Relaxed structures: SnGeSi2O8

Biaxial strain was applied to SnGeSi2O8 in the (001) plane. Positive strain is tensile. Indices refer to the conventional cell of the ordered crystal (Pmmm). The atoms and the rest of the lattice relaxed, so that the only stress is the imposed one.

SnGeSi2O8 (Pmmm), +1% biaxial strain in the (001) plane, relaxed in PBEsol (VASP):
{"group": "Pmmm", "cell": {"a": 2.898, "b": 6.281, "c": 6.293}, "sites": [["Ge", "1g", 0, 0.5, 0.5], ["O", "2o", 0.5, 0.1923, 0], ["O", "2p", 0.5, 0.3164, 0.5], ["O", "2q", 0, 0, 0.2796], ["O", "2r", 0, 0.5, 0.1833], ["Si", "1a", 0, 0, 0], ["Si", "1f", 0.5, 0.5, 0], ["Sn", "1d", 0.5, 0, 0.5]]}

SnGeSi2O8 (Pmmm), +2% biaxial strain in the (001) plane, relaxed in PBEsol (VASP):
{"group": "Pmmm", "cell": {"a": 2.927, "b": 6.263, "c": 6.355}, "sites": [["Ge", "1g", 0, 0.5, 0.5], ["O", "2o", 0.5, 0.1923, 0], ["O", "2p", 0.5, 0.3169, 0.5], ["O", "2q", 0, 0, 0.28], ["O", "2r", 0, 0.5, 0.1829], ["Si", "1a", 0, 0, 0], ["Si", "1f", 0.5, 0.5, 0], ["Sn", "1d", 0.5, 0, 0.5]]}

SnGeSi2O8 (Pmmm), +3% biaxial strain in the (001) plane, relaxed in PBEsol (VASP):
{"group": "Pmmm", "cell": {"a": 2.956, "b": 6.247, "c": 6.418}, "sites": [["Ge", "1g", 0, 0.5, 0.5], ["O", "2o", 0.5, 0.1924, 0], ["O", "2p", 0.5, 0.3174, 0.5], ["O", "2q", 0, 0, 0.2805], ["O", "2r", 0, 0.5, 0.1824], ["Si", "1a", 0, 0, 0], ["Si", "1f", 0.5, 0.5, 0], ["Sn", "1d", 0.5, 0, 0.5]]}

SnGeSi2O8 (Pmmm), +3% biaxial strain in the (001) plane, other dimensions held, relaxed in PBEsol (VASP):
{"group": "Pmmm", "cell": {"a": 2.956, "b": 6.3, "c": 6.418}, "sites": [["Ge", "1g", 0, 0.5, 0.5], ["O", "2o", 0.5, 0.1915, 0], ["O", "2p", 0.5, 0.3174, 0.5], ["O", "2q", 0, 0, 0.2808], ["O", "2r", 0, 0.5, 0.182], ["Si", "1a", 0, 0, 0], ["Si", "1f", 0.5, 0.5, 0], ["Sn", "1d", 0.5, 0, 0.5]]}
